Relaxed structures: LuVO4

In LuVO4, one V atom in 4 was replaced by Ge or Ir. All runs used one cell of 24 atoms, in which the atoms and the lattice relaxed.

LuVO4 (I41/a), relaxed in r2SCAN+D3(BJ)-ATM:
{"group": "I4_1/a", "origin": 2, "cell": {"a": 4.961, "c": 10.96}, "sites": [["Lu", "4a", 0, 0.25, 0.125], ["O", "16f", 0.1506, 0.006, 0.2936], ["V", "4b", 0, 0.25, 0.625]]}

Ge substituting for V in LuVO4 (I41/a), 1 in 4, spin-polarized, relaxed in r2SCAN:
24
Lattice="-2.4879 -2.4865 -5.486 2.4879 2.4865 -5.486 4.9757 -4.9728 0" pbc="T T T"
O 3.757 -3.233 -10.069
O 1.225 -1.724 -10.086
Ge 2.488 -4.973 -8.227
Lu 4.976 -2.486 -8.214
O 3.263 -3.672 -7.318
O 1.736 -1.266 -7.336
O 0.75 -3.701 -6.372
O 5.735 -3.712 -6.387
O -0.75 -1.272 -6.372
O 4.217 -1.261 -6.387
V 4.973 -4.969 -5.486
Lu 2.511 -2.495 -5.487
Lu 7.44 -2.477 -5.487
V 4.978 -0.004 -5.486
O 3.706 -4.226 -4.583
O 1.263 -0.762 -4.6
O 6.28 -3.262 -3.649
O 1.266 -3.239 -3.642
O -1.267 -1.734 -3.642
O 3.672 -1.711 -3.649
Lu 2.488 0 -2.756
V 0 -2.486 -2.746
O 4.2 -3.788 -1.832
O 0.752 -1.22 -1.85

Ge substituting for V in LuVO4 (I41/a), 1 in 4, spin-polarized, relaxed in PBEsol:
24
Lattice="-2.4808 -2.4798 -5.4592 2.4808 2.4798 -5.4592 4.961 -4.959 0" pbc="T T T"
O 3.749 -3.228 -10.01
O 1.219 -1.713 -10.034
Ge 2.48 -4.959 -8.186
Lu 4.961 -2.479 -8.172
O 3.263 -3.656 -7.269
O 1.726 -1.266 -7.295
O 5.727 -3.699 -6.364
O 4.196 -1.26 -6.364
O 0.75 -3.691 -6.347
O -0.75 -1.269 -6.347
V 4.959 -4.952 -5.459
Lu 2.502 -2.49 -5.459
Lu 7.421 -2.469 -5.459
V 4.963 -0.007 -5.459
O 3.693 -4.21 -4.551
O 1.261 -0.767 -4.575
O 6.266 -3.262 -3.644
O 1.264 -3.234 -3.63
O -1.264 -1.725 -3.63
O 3.656 -1.697 -3.644
V 0 -2.48 -2.732
Lu 2.481 0 -2.745
O 4.178 -3.782 -1.81
O 0.754 -1.214 -1.835

Ge substituting for V in LuVO4 (I41/a), 1 in 4, spin-polarized, relaxed in r2SCAN+D3(BJ)-ATM:
24
Lattice="-2.4833 -2.4817 -5.4707 2.4833 2.4817 -5.4707 4.9667 -4.9636 0" pbc="T T T"
O 1.223 -1.718 -10.055
O 3.751 -3.229 -10.038
Ge 2.483 -4.964 -8.204
Lu 4.967 -2.482 -8.191
O 3.26 -3.666 -7.294
O 1.731 -1.264 -7.313
O 0.75 -3.694 -6.357
O 5.727 -3.705 -6.372
O -0.75 -1.27 -6.357
O 4.206 -1.258 -6.372
V 4.964 -4.959 -5.47
Lu 2.506 -2.491 -5.472
Lu 7.427 -2.473 -5.472
V 4.969 -0.004 -5.47
O 3.699 -4.216 -4.567
O 1.26 -0.764 -4.585
O 6.267 -3.258 -3.643
O 1.264 -3.235 -3.634
O -1.264 -1.728 -3.634
O 3.667 -1.705 -3.643
V 0 -2.482 -2.739
Lu 2.483 0 -2.749
O 4.19 -3.779 -1.823
O 0.753 -1.218 -1.842

Ir substituting for V in LuVO4 (I41/a), 1 in 4, spin-polarized, relaxed in r2SCAN:
24
Lattice="-2.4899 -2.3668 -5.4315 2.4899 2.3668 -5.4315 5.303 -5.0532 0" pbc="T T T"
V 2.624 -2.511 -10.771
O 1.32 -1.712 -10
O 3.789 -3.539 -9.85
Lu 5.222 -2.606 -8.087
Lu 0.081 -2.447 -8.087
O 3.443 -3.717 -7.271
O 1.839 -1.265 -7.287
O 6.037 -3.843 -6.303
O 0.889 -3.683 -6.266
O 4.407 -1.37 -6.303
O -0.728 -1.211 -6.266
Lu 2.649 -2.527 -5.475
V 0.027 -0.016 -5.339
O 1.331 -0.814 -4.569
O 4.166 -4.041 -4.419
O 1.365 -3.332 -3.658
O -1.204 -1.561 -3.658
O 6.841 -3.466 -3.522
O 3.604 -1.747 -3.522
Ir 5.222 -2.606 -3.112
V 0.081 -2.447 -2.848
O 0.813 -1.262 -1.856
O 4.512 -3.863 -1.84
Lu 0.003 0 -0.044

Ir substituting for V in LuVO4 (I41/a), 1 in 4, spin-polarized, relaxed in PBEsol:
24
Lattice="-2.475 -2.3425 -5.3941 2.475 2.3425 -5.3941 5.3222 -5.0548 0" pbc="T T T"
V 2.641 -2.493 -10.672
O 1.321 -1.686 -9.92
O 3.798 -3.563 -9.774
Lu 5.229 -2.62 -8.026
Lu 0.093 -2.435 -8.033
O 3.453 -3.71 -7.213
O 1.849 -1.262 -7.243
O 6.04 -3.868 -6.256
O 4.418 -1.372 -6.256
O 0.907 -3.657 -6.234
O -0.721 -1.213 -6.234
Lu 2.671 -2.526 -5.441
V 0.02 -0.034 -5.278
O 1.34 -0.841 -4.526
O 4.185 -4.019 -4.38
O 1.384 -3.353 -3.653
O -1.198 -1.517 -3.653
O 6.85 -3.49 -3.492
O 3.608 -1.75 -3.492
Ir 5.229 -2.62 -3.103
V 0.093 -2.435 -2.863
O 4.53 -3.872 -1.819
O 0.812 -1.265 -1.849
Lu 5.313 -5.056 -0.047

Ir substituting for V in LuVO4 (I41/a), 1 in 4, spin-polarized, relaxed in r2SCAN+D3(BJ)-ATM:
24
Lattice="-2.4841 -2.3595 -5.4146 2.4841 2.3595 -5.4146 5.3001 -5.0477 0" pbc="T T T"
V 2.625 -2.504 -10.733
O 1.321 -1.702 -9.964
O 3.79 -3.538 -9.819
Lu 5.217 -2.606 -8.063
Lu 0.083 -2.442 -8.063
O 1.837 -1.262 -7.264
O 3.442 -3.712 -7.245
O 6.031 -3.844 -6.283
O 0.892 -3.673 -6.251
O 4.403 -1.368 -6.283
O -0.726 -1.21 -6.251
Lu 2.649 -2.524 -5.459
V 0.025 -0.02 -5.318
O 1.329 -0.821 -4.55
O 4.16 -4.034 -4.405
O 1.367 -3.335 -3.651
O -1.201 -1.549 -3.651
O 6.833 -3.468 -3.512
O 3.602 -1.744 -3.512
Ir 5.217 -2.606 -3.103
V 0.083 -2.442 -2.846
O 4.508 -3.859 -1.83
O 0.813 -1.262 -1.849
Lu 0.001 0 -0.044
